Computed properties of AlGaB10N10As2 (P1)

AlGaB10N10As2 was built from AlB5N5P (Cm; itself made from BN by substitution) by replacing P by As, then replacing 50% of the Al by Ga in an ordered pattern.

Method
We optimised the atoms and lattice with plane-wave r2SCAN+D3(BJ) in our DFT code. For comparison we relaxed it with PBE+D3(BJ) (our DFT code).

Computing times, on virtual CPUs of a shared Intel Xeon (Granite Rapids) server
Method | k-points | One run
r2SCAN+D3(BJ) (our DFT code) | 5×3×3 | 4.2 min on 1 CPU
r2SCAN+D3(BJ) (VASP) | 5×3×3 | not given
PBE+D3(BJ) (our DFT code) | 5×3×3 | 2.6 min on 1 CPU
r2SCAN+D3(BJ)-ATM (our DFT code) | 5×3×3 | 1.7 min on 1 CPU
HSE06 (our DFT code) | 3×2×2 | 6.7 min on 1 CPU
One run is the wall time to compute the 24-atom cell from scratch, at fixed geometry with those k-points, plus any analysis of its bands, orbitals and charges, which differs between methods.

Properties
Property | Method and value
Formation energy (eV/atom) | r2SCAN+D3(BJ) gives −0.959, PBE+D3(BJ) gives −0.855
Volume per atom (Å³) | r2SCAN+D3(BJ) gives 12.36, PBE+D3(BJ) gives 12.32

It has no band gap in r2SCAN+D3(BJ). The tight-binding model GFN1-xTB disagrees on the band gap, giving 0.63 eV. The machine-learned potential SevenNet-0+D3(BJ) has no result, as it relaxes the crystal to another structure.

Stability
At 0 K, PBE+D3(BJ) finds almost no stiffness against one strain. Its r2SCAN+D3(BJ) energy of mixing from AlB5N5As and GaB5N5As in the Cm structure is −6 meV/atom.

Structure
The crystal is triclinic (P1). Its primitive cell in POSCAR format:
AlGaB10N10As2
1.0
-5.0333 0.0004 -0.0166
-1.2579 -6.5485 -0.0377
1.2878 -0.1544 9.0044
B N Ga Al As
10 10 1 1 2
Direct
0.2705 0.6802 0.7637
0.7705 0.6802 0.7633
0.9369 0.0138 0.7628
0.4373 0.0135 0.764
0.7395 0.3579 0.3071
0.2376 0.3577 0.3073
0.1032 0.3477 0.7627
0.6035 0.3477 0.7627
0.8863 0.6377 0.1784
0.3836 0.6366 0.1774
0.2153 0.9026 0.7653
0.7152 0.9026 0.7648
0.9556 0.4506 0.2697
0.4558 0.4467 0.2673
0.3818 0.236 0.7649
0.8809 0.2363 0.7615
0.602 0.7282 0.1397
0.1024 0.7255 0.1373
0.0477 0.5693 0.7615
0.5478 0.5693 0.762
0.0223 0.0195 0.1115
0.5362 0.0045 0.1532
0.8487 0.0681 0.3955
0.3197 0.0681 0.3962